Relaxed structures: Cr2B

Biaxial strain was applied to Cr2B in the (001) plane. Positive strain is tensile. The atoms and the rest of the lattice relaxed, so that the only stress is the imposed one.

Cr2B (I4/mcm), relaxed in MS-PBEl (VASP):
{"group": "I4/mcm", "cell": {"a": 5.101, "c": 4.246}, "sites": [["B", "4a", 0, 0, 0.25], ["Cr", "8h", 0.1659, 0.3341, 0.5]]}

Cr2B (I4/mcm), -2% biaxial strain in the (001) plane, relaxed in r2SCAN (our DFT code):
{"group": "I4/mcm", "cell": {"a": 5.006, "c": 4.312}, "sites": [["B", "4a", 0, 0, 0.25], ["Cr", "8h", 0.1654, 0.3346, 0.5]]}

Cr2B (I4/mcm), -2% biaxial strain in the (001) plane, relaxed in PBEsol (our DFT code):
{"group": "I4/mcm", "cell": {"a": 4.983, "c": 4.304}, "sites": [["B", "4a", 0, 0, 0.25], ["Cr", "8h", 0.1649, 0.3351, 0.5]]}

Cr2B (I4/mcm), -2% biaxial strain in the (001) plane, relaxed in r2SCAN+rVV10 (our DFT code):
{"group": "I4/mcm", "cell": {"a": 4.996, "c": 4.306}, "sites": [["B", "4a", 0, 0, 0.25], ["Cr", "8h", 0.1653, 0.3347, 0.5]]}

Cr2B (I4/mcm), -2% biaxial strain in the (001) plane, relaxed in MS-PBEl (VASP):
{"group": "I4/mcm", "cell": {"a": 4.999, "c": 4.317}, "sites": [["B", "4a", 0, 0, 0.25], ["Cr", "8h", 0.1651, 0.3349, 0.5]]}

Cr2B (I4/mcm), -2% biaxial strain in the (001) plane, relaxed in HSE06 (our DFT code):
{"group": "I4/mcm", "cell": {"a": 4.974, "c": 4.288}, "sites": [["B", "4a", 0, 0, 0.25], ["Cr", "8h", 0.1665, 0.3335, 0.5]]}

Cr2B (I4/mcm), -1% biaxial strain in the (001) plane, relaxed in r2SCAN (our DFT code):
{"group": "I4/mcm", "cell": {"a": 5.057, "c": 4.278}, "sites": [["B", "4a", 0, 0, 0.25], ["Cr", "8h", 0.1656, 0.3344, 0.5]]}

Cr2B (I4/mcm), -1% biaxial strain in the (001) plane, relaxed in PBEsol (our DFT code):
{"group": "I4/mcm", "cell": {"a": 5.034, "c": 4.268}, "sites": [["B", "4a", 0, 0, 0.25], ["Cr", "8h", 0.1651, 0.3349, 0.5]]}

Cr2B (I4/mcm), -1% biaxial strain in the (001) plane, relaxed in r2SCAN+rVV10 (our DFT code):
{"group": "I4/mcm", "cell": {"a": 5.047, "c": 4.272}, "sites": [["B", "4a", 0, 0, 0.25], ["Cr", "8h", 0.1655, 0.3345, 0.5]]}

Cr2B (I4/mcm), -1% biaxial strain in the (001) plane, relaxed in MS-PBEl (VASP):
{"group": "I4/mcm", "cell": {"a": 5.05, "c": 4.281}, "sites": [["B", "4a", 0, 0, 0.25], ["Cr", "8h", 0.1654, 0.3346, 0.5]]}

Cr2B (I4/mcm), -1% biaxial strain in the (001) plane, relaxed in HSE06 (our DFT code):
{"group": "I4/mcm", "cell": {"a": 5.025, "c": 4.25}, "sites": [["B", "4a", 0, 0, 0.25], ["Cr", "8h", 0.1669, 0.3331, 0.5]]}

Cr2B (I4/mcm), +1% biaxial strain in the (001) plane, relaxed in r2SCAN (our DFT code):
{"group": "I4/mcm", "cell": {"a": 5.16, "c": 4.213}, "sites": [["B", "4a", 0, 0, 0.25], ["Cr", "8h", 0.1664, 0.3336, 0]]}

Cr2B (I4/mcm), +1% biaxial strain in the (001) plane, relaxed in PBEsol (our DFT code):
{"group": "I4/mcm", "cell": {"a": 5.136, "c": 4.202}, "sites": [["B", "4a", 0, 0, 0.25], ["Cr", "8h", 0.1657, 0.3343, 0.5]]}

Cr2B (I4/mcm), +1% biaxial strain in the (001) plane, relaxed in r2SCAN+rVV10 (our DFT code):
{"group": "I4/mcm", "cell": {"a": 5.149, "c": 4.206}, "sites": [["B", "4a", 0, 0, 0.25], ["Cr", "8h", 0.1664, 0.3336, 0.5]]}

Cr2B (I4/mcm), +1% biaxial strain in the (001) plane, relaxed in MS-PBEl (VASP):
{"group": "I4/mcm", "cell": {"a": 5.152, "c": 4.212}, "sites": [["B", "4a", 0, 0, 0.25], ["Cr", "8h", 0.1663, 0.3337, 0.5]]}

Cr2B (I4/mcm), +1% biaxial strain in the (001) plane, relaxed in HSE06 (our DFT code):
{"group": "I4/mcm", "cell": {"a": 5.126, "c": 4.184}, "sites": [["B", "4a", 0, 0, 0.25], ["Cr", "8h", 0.1679, 0.3321, 0]]}

Cr2B (I4/mcm), +2% biaxial strain in the (001) plane, relaxed in r2SCAN (our DFT code):
{"group": "I4/mcm", "cell": {"a": 5.211, "c": 4.18}, "sites": [["B", "4a", 0, 0, 0.25], ["Cr", "8h", 0.167, 0.333, 0]]}

Cr2B (I4/mcm), +2% biaxial strain in the (001) plane, relaxed in PBEsol (our DFT code):
{"group": "I4/mcm", "cell": {"a": 5.187, "c": 4.17}, "sites": [["B", "4a", 0, 0, 0.25], ["Cr", "8h", 0.1662, 0.3338, 0]]}

Cr2B (I4/mcm), +2% biaxial strain in the (001) plane, relaxed in r2SCAN+rVV10 (our DFT code):
{"group": "I4/mcm", "cell": {"a": 5.2, "c": 4.174}, "sites": [["B", "4a", 0, 0, 0.25], ["Cr", "8h", 0.167, 0.333, 0]]}

Cr2B (I4/mcm), +2% biaxial strain in the (001) plane, relaxed in MS-PBEl (VASP):
{"group": "I4/mcm", "cell": {"a": 5.203, "c": 4.179}, "sites": [["B", "4a", 0, 0, 0.25], ["Cr", "8h", 0.1669, 0.3331, 0]]}

Cr2B (I4/mcm), +2% biaxial strain in the (001) plane, relaxed in HSE06 (our DFT code):
{"group": "I4/mcm", "cell": {"a": 5.177, "c": 4.153}, "sites": [["B", "4a", 0, 0, 0.25], ["Cr", "8h", 0.1686, 0.3314, 0]]}

Cr2B (I4/mcm), +2% biaxial strain in the (001) plane, other dimensions held, relaxed in r2SCAN (our DFT code):
{"group": "I4/mcm", "cell": {"a": 5.211, "c": 4.245}, "sites": [["B", "4a", 0, 0, 0.25], ["Cr", "8h", 0.167, 0.333, 0]]}

Cr2B (I4/mcm), +2% biaxial strain in the (001) plane, other dimensions held, relaxed in PBEsol (our DFT code):
{"group": "I4/mcm", "cell": {"a": 5.187, "c": 4.235}, "sites": [["B", "4a", 0, 0, 0.25], ["Cr", "8h", 0.1663, 0.3337, 0]]}

Cr2B (I4/mcm), +2% biaxial strain in the (001) plane, other dimensions held, relaxed in r2SCAN+rVV10 (our DFT code):
{"group": "I4/mcm", "cell": {"a": 5.2, "c": 4.239}, "sites": [["B", "4a", 0, 0, 0.25], ["Cr", "8h", 0.167, 0.333, 0]]}

Cr2B (I4/mcm), +2% biaxial strain in the (001) plane, other dimensions held, relaxed in MS-PBEl (VASP):
{"group": "I4/mcm", "cell": {"a": 5.203, "c": 4.246}, "sites": [["B", "4a", 0, 0, 0.25], ["Cr", "8h", 0.1671, 0.3329, 0]]}

Cr2B (I4/mcm), +2% biaxial strain in the (001) plane, other dimensions held, relaxed in HSE06 (our DFT code):
{"group": "I4/mcm", "cell": {"a": 5.177, "c": 4.216}, "sites": [["B", "4a", 0, 0, 0.25], ["Cr", "8h", 0.1686, 0.3314, 0]]}
